Relaxed structures: AgAuCl4

In AgAuCl4, a fraction x of the Cl atoms was replaced by Br. Every composition used one cell of 12 atoms with 8 of these sites, and the atoms and the lattice relaxed.

Ag2Au2Br3Cl5 (P1), relaxed in rVV10:
12
Lattice="-2.1378 -6.3081 0.0335 2.0491 -6.2782 0.0367 0.0557 6.7207 11.7077" pbc="T T T"
Au 2.043 -6.273 0.052
Cl -0.154 -10.463 1.12
Br -0.698 -7.167 1.921
Ag 0.004 -4.595 2.943
Cl -0.697 -2.184 4.132
Cl -0.067 1.238 4.729
Au -2.109 -2.966 5.857
Br 0.038 -7.014 6.989
Cl 0.681 -3.713 7.606
Ag -0.029 -1.327 8.885
Br 0.657 1.312 9.886
Cl 0.105 4.599 10.694

Ag2Au2Br3Cl5 (P1), relaxed in HSE06+D3(BJ):
12
Lattice="-2.1164 -6.2973 0.1173 2.0388 -6.2709 0.116 0.0381 6.5561 11.4474" pbc="T T T"
Au 2.033 -6.266 0.129
Cl -0.134 -10.493 1.226
Br -0.74 -7.128 1.955
Ag 0.029 -4.635 2.962
Cl -0.746 -2.281 4.121
Cl -0.07 1.2 4.67
Au -2.094 -3.036 5.813
Br 0.033 -7.13 6.965
Cl 0.727 -3.76 7.521
Ag -0.061 -1.433 8.766
Br 0.691 1.127 9.75
Cl 0.078 4.485 10.485

AgAuBr2Cl2 (P-1), relaxed in rVV10:
{"group": "P-1", "cell": {"a": 4.185, "b": 6.635, "c": 12.047, "alpha": 85.51, "beta": 80.26, "gamma": 72.95}, "sites": [["Ag", "2i", 0.2431, 0.2653, 0.2409], ["Au", "1a", 0, 0, 0], ["Au", "1h", 0.5, 0.5, 0.5], ["Br", "2i", 0.26, 0.8426, 0.599], ["Br", "2i", 0.3488, 0.1501, 0.8425], ["Cl", "2i", 0.1784, 0.6342, 0.3531], ["Cl", "2i", 0.1936, 0.6691, 0.9139]]}

AgAuBr2Cl2 (P-1), relaxed in r2SCAN+D3(BJ)-ATM+SOC:
{"group": "P-1", "cell": {"a": 4.128, "b": 6.732, "c": 12.065, "alpha": 88.4, "beta": 80.2, "gamma": 73.32}, "sites": [["Ag", "2i", 0.242, 0.2636, 0.2425], ["Au", "1a", 0, 0, 0], ["Au", "1h", 0.5, 0.5, 0.5], ["Br", "2i", 0.2566, 0.837, 0.5982], ["Br", "2i", 0.3385, 0.138, 0.8457], ["Cl", "2i", 0.1858, 0.6776, 0.9112], ["Cl", "2i", 0.202, 0.6216, 0.3545]]}

AgAuBr2Cl2 (P-1), relaxed in HSE06+D3(BJ):
{"group": "P-1", "cell": {"a": 4.146, "b": 6.627, "c": 11.862, "alpha": 86.79, "beta": 80.0, "gamma": 72.83}, "sites": [["Ag", "2i", 0.2375, 0.2638, 0.242], ["Au", "1a", 0, 0, 0], ["Au", "1h", 0.5, 0.5, 0.5], ["Br", "2i", 0.2647, 0.8378, 0.597], ["Br", "2i", 0.3406, 0.1411, 0.8449], ["Cl", "2i", 0.193, 0.6278, 0.3549], ["Cl", "2i", 0.1937, 0.6746, 0.9147]]}

AgAuBr3Cl (Cc), relaxed in rVV10:
{"group": "Cc", "cell": {"a": 12.94, "b": 4.199, "c": 13.574, "beta": 117.41}, "sites": [["Ag", "4a", 0.0067, 0.2547, 0.7491], ["Au", "4a", 0.2486, 0.2573, 0.4991], ["Br", "4a", 0.0301, 0.2722, 0.4043], ["Br", "4a", 0.2548, 0.4108, 0.1548], ["Br", "4a", 0.4671, 0.2434, 0.5907], ["Cl", "4a", 0.2427, 0.0661, 0.852]]}

AgAuBr3Cl (Cc), relaxed in HSE06+D3(BJ):
{"group": "Cc", "cell": {"a": 12.931, "b": 4.143, "c": 13.433, "beta": 118.23}, "sites": [["Ag", "4a", 0.0065, 0.4861, 0.251], ["Au", "4a", 0.4999, 0.495, 0.501], ["Br", "4a", 0.1242, 0.0028, 0.4104], ["Br", "4a", 0.3552, 0.1746, 0.3472], ["Br", "4a", 0.3777, 0.484, 0.5937], ["Cl", "4a", 0.1365, 0.3064, 0.6467]]}

AgAuBr4 (C2/c), relaxed in rVV10:
{"group": "C2/c", "cell": {"a": 13.103, "b": 4.239, "c": 13.697, "beta": 117.6}, "sites": [["Ag", "4e", 0, 0.2582, 0.75], ["Au", "4d", 0.25, 0.25, 0.5], ["Br", "8f", 0.0336, 0.2638, 0.4074], ["Br", "8f", 0.2439, 0.0918, 0.8461]]}

AgAuBr4 (C2/c), relaxed in r2SCAN+D3(BJ)-ATM+SOC:
{"group": "C2/c", "cell": {"a": 13.314, "b": 4.185, "c": 13.641, "beta": 117.24}, "sites": [["Ag", "4e", 0, 0.4878, 0.25], ["Au", "4a", 0, 0, 0], ["Br", "8f", 0.1198, 0.0177, 0.4068], ["Br", "8f", 0.1403, 0.3234, 0.6517]]}

AgAuBr4 (C2/c), relaxed in HSE06+D3(BJ):
{"group": "C2/c", "cell": {"a": 13.048, "b": 4.17, "c": 13.521, "beta": 118.06}, "sites": [["Ag", "4e", 0, 0.4806, 0.25], ["Au", "4a", 0, 0, 0], ["Br", "8f", 0.1224, 0.0088, 0.4088], ["Br", "8f", 0.1431, 0.3265, 0.6523]]}
